Relaxed structures: CO2

The crystal structure of CO2 was changed from Pa-3 to Pbcn, P41212 or Cmce. The composition was held, and the atoms and the lattice relaxed within each structure's symmetry.

CO2 (Pbcn), relaxed in HSE06+D3 (VASP) (doubtful: two programs disagree under rVV10):
{"group": "Pbcn", "cell": {"a": 4.886, "b": 6.453, "c": 5.978}, "sites": [["C", "4c", 0, 0.3488, 0.75], ["O", "8d", 0.1974, 0.3495, 0.8585]]}
